Relaxed structures: TiCoGa2

The outermost plane of Ga on both faces of a (001) film of TiCoGa2 was replaced by Al, Si or In. The film has 12 atoms in its cell. They relaxed, at the in-plane lattice that an earlier step gave it.

A (001) film of TiCoGa2, about 9 Å thick (on the ordered crystal's own axes), relaxed in PBEsol (VASP):
12
Lattice="4.9716 0.0007 0 -1.5789 3.6334 0 0 0 21.7194" pbc="T T F"
Ga 0.091 2.199 6.605
Co 1.684 0.732 7.659
Ti 2.805 3.379 7.899
Ga 0.431 2.347 9.089
Ga 3.079 1.338 9.573
Ti 0.659 0.287 10.86
Co 1.847 2.962 10.86
Ga 3.079 1.338 12.146
Ga 0.431 2.347 12.631
Ti 2.805 3.379 13.82
Co 1.684 0.732 14.06
Ga 0.091 2.199 15.115

A (001) film of TiCoGa2, about 9 Å thick (on the ordered crystal's own axes), with Al for the outermost Ga, relaxed in PBEsol (VASP):
12
Lattice="4.9716 0.0007 0 -1.5789 3.6334 0 0 0 21.5882" pbc="T T F"
Al 0.192 2.243 6.506
Co 1.68 0.73 7.588
Ti 2.795 3.375 7.855
Ga 0.396 2.332 9.011
Ga 3.053 1.327 9.513
Ti 0.641 0.278 10.794
Co 1.813 2.948 10.794
Ga 3.053 1.327 12.075
Ga 0.396 2.332 12.577
Ti 2.795 3.375 13.733
Co 1.68 0.73 14.001
Al 0.192 2.243 15.082

A (001) film of TiCoGa2, about 9 Å thick (on the ordered crystal's own axes), with Si for the outermost Ga, relaxed in PBEsol (VASP):
12
Lattice="4.9716 0.0007 0 -1.5789 3.6334 0 0 0 21.5882" pbc="T T F"
Si 0.292 2.287 6.668
Co 1.63 0.708 7.585
Ti 2.8 3.377 7.761
Ga 0.385 2.327 9.053
Ga 3.026 1.315 9.486
Ti 0.603 0.262 10.794
Co 1.816 2.949 10.794
Ga 3.026 1.315 12.103
Ga 0.385 2.327 12.535
Ti 2.8 3.377 13.827
Co 1.63 0.708 14.004
Si 0.292 2.287 14.92

A (001) film of TiCoGa2, about 9 Å thick (on the ordered crystal's own axes), with In for the outermost Ga, relaxed in PBEsol (VASP):
12
Lattice="4.9716 0.0007 0 -1.5789 3.6334 0 0 0 21.5882" pbc="T T F"
In -0.05 2.138 6.303
Co 1.9 0.826 7.559
Ti 2.693 3.33 7.835
Ga 0.432 2.348 8.968
Ga 3.118 1.355 9.541
Ti 0.671 0.292 10.794
Co 1.829 2.954 10.794
Ga 3.118 1.355 12.048
Ga 0.432 2.348 12.621
Ti 2.693 3.33 13.753
Co 1.9 0.826 14.029
In -0.05 2.138 15.285
